Relaxed structures: SrMnTeO6

In SrMnTeO6, every Te atom was replaced by S or W. Each began in the structure of SrMnTeO6, and the atoms and the lattice relaxed within its symmetry.

SrMnTeO6 (P312), spin-polarized, relaxed in HSE06 (our DFT code):
{"group": "P312", "cell": {"a": 5.065, "c": 5.428}, "sites": [["Mn", "1d", "1/3", "2/3", 0.5], ["O", "6l", 0.0033, 0.3811, 0.6956], ["Sr", "1a", 0, 0, 0], ["Te", "1f", "2/3", "1/3", 0.5]]}

SrMnTeO6 (P312), spin-polarized, relaxed in SCAN+rVV10 (VASP):
{"group": "P312", "cell": {"a": 5.071, "c": 5.383}, "sites": [["Mn", "1d", "1/3", "2/3", 0.5], ["O", "6l", 0.0046, 0.3816, 0.6989], ["Sr", "1a", 0, 0, 0], ["Te", "1f", "2/3", "1/3", 0.5]]}

SrMnTeO6 (P312), spin-polarized, relaxed in r2SCAN+rVV10 (our DFT code):
{"group": "P312", "cell": {"a": 5.067, "c": 5.379}, "sites": [["Mn", "1d", "1/3", "2/3", 0.5], ["O", "6l", 0.0041, 0.3811, 0.6991], ["Sr", "1a", 0, 0, 0], ["Te", "1f", "2/3", "1/3", 0.5]]}

SrMnSO6 (P312), spin-polarized, relaxed in r2SCAN (our DFT code):
{"group": "P312", "cell": {"a": 4.761, "c": 5.356}, "sites": [["Mn", "1d", "1/3", "2/3", 0.5], ["O", "6l", 0.3964, 0.0335, 0.6804], ["S", "1f", "2/3", "1/3", 0.5], ["Sr", "1a", 0, 0, 0]]}

SrMnSO6 (P312), spin-polarized, relaxed in SCAN+rVV10 (VASP):
{"group": "P312", "cell": {"a": 4.75, "c": 5.328}, "sites": [["Mn", "1d", "1/3", "2/3", 0.5], ["O", "6l", 0.3967, 0.0333, 0.6812], ["S", "1f", "2/3", "1/3", 0.5], ["Sr", "1a", 0, 0, 0]]}

SrMnWO6 (P312), spin-polarized, relaxed in SCAN+rVV10 (VASP):
{"group": "P312", "cell": {"a": 5.07, "c": 5.329}, "sites": [["Mn", "1d", "1/3", "2/3", 0.5], ["O", "6l", 0.004, 0.3851, 0.7001], ["Sr", "1a", 0, 0, 0], ["W", "1f", "2/3", "1/3", 0.5]]}

SrMnWO6 (P312), spin-polarized, relaxed in r2SCAN+rVV10 (our DFT code):
{"group": "P312", "cell": {"a": 5.064, "c": 5.318}, "sites": [["Mn", "1d", "1/3", "2/3", 0.5], ["O", "6l", 0.0033, 0.3853, 0.7007], ["Sr", "1a", 0, 0, 0], ["W", "1f", "2/3", "1/3", 0.5]]}
